Relaxed structures: Ba3Al3SiGe2

Biaxial strain was applied to Ba3Al3SiGe2 in the (0001) plane. Positive strain is tensile. The atoms and the rest of the lattice relaxed, so that the only stress is the imposed one.

Ba3Al3SiGe2 (R32), +1.5% biaxial strain in the (0001) plane, relaxed in PBE (GPAW):
{"group": "R32", "cell": {"a": 7.681, "c": 15.397}, "sites": [["Al", "9e", 0, 0.3288, 0.5], ["Ba", "9d", 0, 0.6668, 0], ["Ge", "6c", 0, 0, 0.1664], ["Si", "3b", 0, 0, 0.5]]}

Ba3Al3SiGe2 (R32), +3% biaxial strain in the (0001) plane, relaxed in PBE (GPAW):
{"group": "R32", "cell": {"a": 7.795, "c": 15.253}, "sites": [["Al", "9e", 0, 0.3285, 0.5], ["Ba", "9d", 0, 0.6669, 0], ["Ge", "6c", 0, 0, 0.1664], ["Si", "3b", 0, 0, 0.5]]}

Ba3Al3SiGe2 (R32), +4.5% biaxial strain in the (0001) plane, relaxed in PBE (GPAW):
{"group": "R32", "cell": {"a": 7.908, "c": 15.114}, "sites": [["Al", "9d", 0, 0.3281, 0], ["Ba", "9e", 0, 0.667, 0.5], ["Ge", "6c", 0, 0, 0.3337], ["Si", "3a", 0, 0, 0]]}

Ba3Al3SiGe2 (R32), +4.5% biaxial strain in the (0001) plane, other dimensions held, relaxed in PBE (GPAW):
{"group": "R32", "cell": {"a": 7.908, "c": 15.54}, "sites": [["Al", "9d", 0, 0.328, 0], ["Ba", "9e", 0, 0.6669, 0.5], ["Ge", "6c", 0, 0, 0.3337], ["Si", "3a", 0, 0, 0]]}
